Computed properties of IrTi7 (Fmmm)

IrTi7 was derived from AgAl7 (Fm-3m) by replacing Al by Ti, then replacing Ag by Ir, then relaxing it anew from a structure of space group Fmmm.

Structure relaxed by r2SCAN in the program VASP. Also run on that structure: EV93 (VASP). Relaxed separately: PBEsol (Quantum ESPRESSO).

Computing times, on virtual CPUs of a shared Intel Xeon server
Method | k-points | One run
r2SCAN (VASP) | 8×8×8 | not given
r2SCAN (GPAW) | 8×8×8 | 15 min on 8 CPUs
PBEsol (Quantum ESPRESSO) | 8×8×8 | not given
EV93 (VASP) | 8×8×8 | not given
One run is the wall time to compute the 8-atom cell from scratch, at fixed geometry with those k-points, plus any analysis of its bands, orbitals and charges, which differs between methods.

A machine-learned potential finds that this structure, once disturbed, distorts and gains at least 107 meV per atom. EV93 is Engel and Vosko's GGA, whose exchange was fitted to atoms' potentials and not to energies. The density of states is a broadened average over interpolated bands, and can be 20% or more from the value at the Fermi level itself. In r2SCAN another structure, of space group I4/mmm, lies 81 meV/atom lower.

The crystal is orthorhombic (Fmmm). Its primitive cell in extended XYZ format, in Å:
8
Lattice="0 4.4607 5.4808 2.7076 0 5.4808 2.7076 4.4607 0" pbc="T T T"
Ti 2.708 4.461 5.481
Ti 2.708 4.461 2.574
Ti 2.708 4.461 8.387
Ti 1.354 2.23 1.369
Ti 4.061 6.691 9.593
Ti 1.354 2.23 4.112
Ti 4.061 6.691 6.849
Ir 0 0 0

Formation energy (eV/atom): r2SCAN gives −0.171, PBEsol gives −0.155
Volume per atom (Å³): r2SCAN gives 16.55, PBEsol gives 15.99
Density of states at E_F (states/eV per atom): r2SCAN gives 1.57, PBEsol gives 1.75, EV93 gives 1.72

It has no band gap in r2SCAN, and the states at the Fermi level are mainly Ti d. The tight-binding model GFN1-xTB has no result, as it relaxes the crystal to another structure. The machine-learned potential SevenNet-l3i5 has no result, as it relaxes the crystal to another structure.